Computed properties of Ir3Ni3Cu (Cm)

Ir3Ni3Cu was derived from Co3Pt3Cu (Cm; itself made from Co by substitution) by replacing Pt by Ni, then replacing Co by Ir.

Method
r2SCAN: meta-GGA DFT (our DFT code), gave the structure
HSE06: hybrid DFT (our DFT code), at the r2SCAN geometry
PBEsol: plane-wave DFT (our DFT code), relaxed for itself
SevenNet-l3i5: machine-learned potential, relaxed for itself

Computing times, on virtual CPUs of a shared AMD EPYC server
Method | k-points | One run
r2SCAN (our DFT code) | 17×17×5 | 3.5 min on 2 CPUs
r2SCAN (VASP) | 17×17×5 | not given
PBEsol (our DFT code) | 17×17×5 | 4.1 min on 1 CPU
r2SCAN (our DFT code, second run) | 17×17×5 | 2 min on 2 CPUs
HSE06 (our DFT code) | 14×14×4 | 1.8 min on 12 CPUs
HSE12s (our DFT code) | 14×14×4 | 2.5 min on 12 CPUs
SevenNet-l3i5 | n/a | under 1 s on 1 CPU
PBEsol+DMFT (w2dynamics) | 14×14×4 | not given
One run is the wall time to compute the 7-atom cell from scratch, at fixed geometry with those k-points, plus any analysis of its bands, orbitals and charges, which differs between methods. DMFT's k-points and times are for primitive cells, which can have fewer atoms, and one run covers its bands and all the iterations of its loop.

The properties listed below are for a state with no moment on Ni. HSE06 tends to make a metal's bands too wide and its moments too large, so a GGA is often nearer to measurement. The density of states is a broadened average over interpolated bands, and can be 20% or more from the value at the Fermi level itself.

Structure
The crystal is monoclinic (Cm). Its primitive cell in JSON:
{"lattice_angstrom": [[0.3497, -1.3254, 4.2012], [0.3497, 1.3254, 4.2012], [-7.7867, 0.0, 0.0163]], "species": ["Ir", "Ir", "Ir", "Cu", "Ni", "Ni", "Ni"], "fractional": [[0.9977, 0.9977, 0.9975], [0.5716, 0.5716, 0.2851], [0.143, 0.143, 0.5724], [0.7162, 0.7162, 0.8556], [0.2867, 0.2867, 0.1412], [0.8564, 0.8564, 0.4342], [0.4284, 0.4284, 0.7139]]}

Stability
At 0 K, SevenNet-l3i5 finds no imaginary vibration in a supercell of 56 atoms. In r2SCAN it is unstable against its elements.

Properties
Method | Formation energy (eV/atom) | Volume per atom (Å³) | Bulk modulus (GPa) | Density of states at E_F (states/eV per atom)
r2SCAN | 0.069 | 12.39 | n/a | 1.30
HSE06 | n/a | n/a | n/a | 0.80
PBEsol | 0.061 | 12.25 | n/a | 1.45
SevenNet-l3i5 | 0.028 | 12.71 | 257 | n/a

It has no band gap in r2SCAN, and the states at the Fermi level are mainly Ni d and Ir d. It has none in HSE06 or HSE12s either. Dynamical mean-field theory (PBEsol+DMFT in w2dynamics; U = 8.5 eV and J = 0.93 eV on Ni d) describes the paramagnet at 600 K. Such results depend on U and J. The paramagnet is a Fermi liquid. It has a mass enhancement of 1.3 and no large unscreened d moment.